Relaxed structures: BiSb5S4Te5

One point defect at a time was put into BiSb5S4Te5: Sb vacancy (site 3 of 5); Sb vacancy (site 4 of 5). The perfect cell has 30 atoms. Its lattice was held, and the atoms relaxed.

BiSb5S4Te5 (P1), relaxed in r2SCAN+D3(BJ) (VASP):
30
Lattice="0 -8.2355 0 9.9046 -2.0589 0.1589 1.3699 2.0589 11.0759" pbc="T T T"
S 0.105 -4.115 0.299
S 0.105 0.002 0.299
S 3.14 -6.174 0.443
S 3.14 -2.057 0.443
Sb 8.196 -8.241 1.714
Sb 8.196 -4.123 1.714
Sb 2.081 -8.235 1.874
Sb 2.081 -4.117 1.874
S 7.041 -6.175 2.894
S 7.041 -2.058 2.894
Te 0.647 -6.177 3.644
Te 0.647 -2.059 3.644
Te 4.268 -4.117 4.612
Te 4.268 0.001 4.612
Bi 8.725 -6.176 5.397
Bi 8.725 -2.059 5.397
Sb 2.712 -6.176 5.93
Sb 2.712 -2.058 5.93
Te 7.145 -8.236 7.009
Te 7.145 -4.119 7.009
S 10.615 -6.174 7.329
S 10.615 -2.057 7.329
Te 4.421 -6.178 8.432
Te 4.421 -2.06 8.432
Sb 9.29 -8.237 8.924
Sb 9.29 -4.119 8.924
Sb 2.782 -4.119 9.704
Sb 2.782 -0.002 9.704
Te 7.754 -6.176 10.438
Te 7.754 -2.059 10.438

BiSb5S4Te5 (P1), relaxed in PBE+D3(BJ) (VASP):
30
Lattice="0 -8.2203 0 9.8388 -2.0551 0.1481 1.3564 2.0551 10.6018" pbc="T T T"
S 9.76 -6.164 0.219
S 9.76 -2.054 0.219
S 3.339 -6.168 0.555
S 3.339 -2.058 0.555
Sb 8.197 -8.224 1.543
Sb 8.197 -4.114 1.543
Sb 2.254 -8.22 1.914
Sb 2.254 -4.11 1.914
S 7.004 -6.164 2.832
S 7.004 -2.054 2.832
Te 0.614 -6.167 3.453
Te 0.614 -2.057 3.453
Te 4.183 -4.109 4.274
Te 4.183 0.001 4.274
Bi 8.582 -6.165 5.109
Bi 8.582 -2.055 5.109
Sb 2.593 -6.165 5.757
Sb 2.593 -2.054 5.757
Te 6.941 -8.22 6.587
Te 6.941 -4.11 6.587
S 0.9 -4.109 7.043
S 0.9 0.001 7.043
Te 4.514 -6.167 8.028
Te 4.514 -2.056 8.028
Sb 9.158 -8.219 8.629
Sb 9.158 -4.108 8.629
Sb 2.813 -4.111 9.306
Sb 2.813 -0.001 9.306
Te 7.515 -6.163 10
Te 7.515 -2.053 10

A neutral Sb vacancy (site 3 of 5) in BiSb5S4Te5 (P1), 30-atom cell, relaxed in r2SCAN+D3(BJ) (VASP):
29
Lattice="0 -8.2355 0 9.9046 -2.0589 0.1589 1.3699 2.0589 11.0759" pbc="T T T"
S 3.204 -1.912 0.486
S 3.414 -6.225 0.843
Sb 8.405 -4.149 1.371
Sb 2.309 -8.261 1.911
Sb 8.312 -8.291 1.869
Sb 2.318 -4.434 2.208
S 7.152 -6.369 3.04
S 7.152 -1.855 3.127
Te 0.547 -2.053 3.646
Te 4.196 -0.026 4.124
Te 4.324 -4.144 4.235
Te 1.072 -6.16 4.267
Bi 8.669 -6.235 5.206
Bi 8.635 -2.012 5.369
Sb 2.843 -2.065 5.562
Te 7.034 -4.13 6.827
Te 7.026 -8.154 6.973
S 10.731 -5.886 7.799
S 10.524 -2.193 7.803
Te 4.097 -6.159 8.034
Te 4.526 -2.079 8.24
Sb 9.255 -4.035 9.017
Sb 9.114 -0.043 9.101
Sb 2.726 -4.068 9.285
Sb 2.825 0.071 9.677
Te 7.515 -1.971 10.542
Te 7.734 -6.23 10.829
S 10.994 -3.906 11.157
S 11.134 -0.265 11.192

A neutral Sb vacancy (site 3 of 5) in BiSb5S4Te5 (P1), 30-atom cell, relaxed in PBE+D3(BJ) (VASP):
29
Lattice="0 -8.2203 0 9.8388 -2.0551 0.1481 1.3564 2.0551 10.6018" pbc="T T T"
S 9.651 -6.038 0.154
S 9.746 -2.193 0.165
S 3.269 -2.015 0.509
S 3.365 -6.199 0.557
Sb 8.232 -4.196 1.465
Sb 8.294 -8.283 1.717
Sb 2.309 -8.194 1.898
Sb 2.286 -4.127 1.913
S 7.043 -6.289 2.865
S 7.012 -1.934 2.906
Te 0.599 -2.052 3.471
Te 0.944 -6.156 3.871
Te 4.215 -8.147 4.134
Te 4.247 -4.157 4.09
Bi 8.625 -6.198 5.118
Bi 8.537 -2.002 5.127
Sb 2.815 -2.045 5.511
Te 6.907 -4.131 6.577
Te 6.889 -8.166 6.657
S 10.599 -5.988 7.397
S 10.614 -2.239 7.351
Te 4.158 -6.148 7.631
Te 4.555 -2.082 7.988
Sb 9.21 -4.091 8.601
Sb 9.1 -8.206 8.712
Sb 2.834 -4.155 9.158
Sb 2.759 0.044 9.183
Te 7.419 -1.995 10.091
Te 7.587 -6.198 10.218

A neutral Sb vacancy (site 4 of 5) in BiSb5S4Te5 (P1), 30-atom cell, relaxed in r2SCAN+D3(BJ) (VASP):
29
Lattice="0 -8.2355 0 9.9046 -2.0589 0.1589 1.3699 2.0589 11.0759" pbc="T T T"
S 0.233 -0.19 0.019
S 3.294 -1.956 0.456
S 3.228 -6.22 0.565
Sb 2.131 -8.274 1.73
Sb 7.987 -4.058 2.023
Sb 2.158 -4.277 2.09
S 7.034 -6.043 3.106
S 6.958 -2.22 3.278
Te 10.313 -8.297 3.574
Te 0.621 -2.066 3.677
Te 4.082 -4.192 4.252
Te 4.134 -0.031 4.501
Bi 8.577 -6.177 5.228
Bi 8.528 -2.168 5.409
Sb 2.551 -6.225 5.695
Sb 2.535 -1.929 6.051
Te 7.121 -8.25 6.991
Te 7.014 -4.23 6.996
S 1.105 -0.127 7.18
S 10.735 -6.015 7.706
Te 4.47 -6.062 8.129
Te 4.594 -2.064 8.373
Sb 9.411 -4.184 9.082
Sb 9.146 -8.174 9.158
Sb 2.881 -4.087 9.574
Sb 2.922 0.037 9.731
Te 8.123 -6.125 10.729
Te 7.63 -1.991 10.674
S 1.444 -1.759 10.775

A neutral Sb vacancy (site 4 of 5) in BiSb5S4Te5 (P1), 30-atom cell, relaxed in PBE+D3(BJ) (VASP):
29
Lattice="0 -8.2203 0 9.8388 -2.0551 0.1481 1.3564 2.0551 10.6018" pbc="T T T"
S 3.338 -6.179 0.545
S 3.349 -2.016 0.506
Sb 2.225 -8.225 1.825
Sb 7.929 -4.092 1.812
Sb 2.24 -4.113 1.873
S 6.861 -6.021 2.933
S 6.85 -2.21 3.031
Te 10.226 -8.228 3.365
Te 0.589 -2.042 3.464
Te 4.158 -4.121 4.224
Te 4.133 0.017 4.197
Bi 8.483 -6.174 5.021
Bi 8.479 -2.071 5.107
Sb 2.456 -6.154 5.563
Sb 2.608 -2.039 5.733
Te 6.942 -8.199 6.624
Te 6.961 -4.151 6.762
S 1.035 -0.035 7.07
S 10.727 -6.16 7.224
Te 4.5 -6.131 7.884
Te 4.61 -2.085 7.996
Sb 9.207 -8.163 8.685
Sb 9.234 -4.162 8.753
Sb 2.842 -4.136 9.224
Sb 2.797 0.006 9.261
Te 7.499 -2.052 10.055
Te 8.05 -6.194 10.377
S 1.461 -1.816 10.549
S 1.459 1.859 10.5
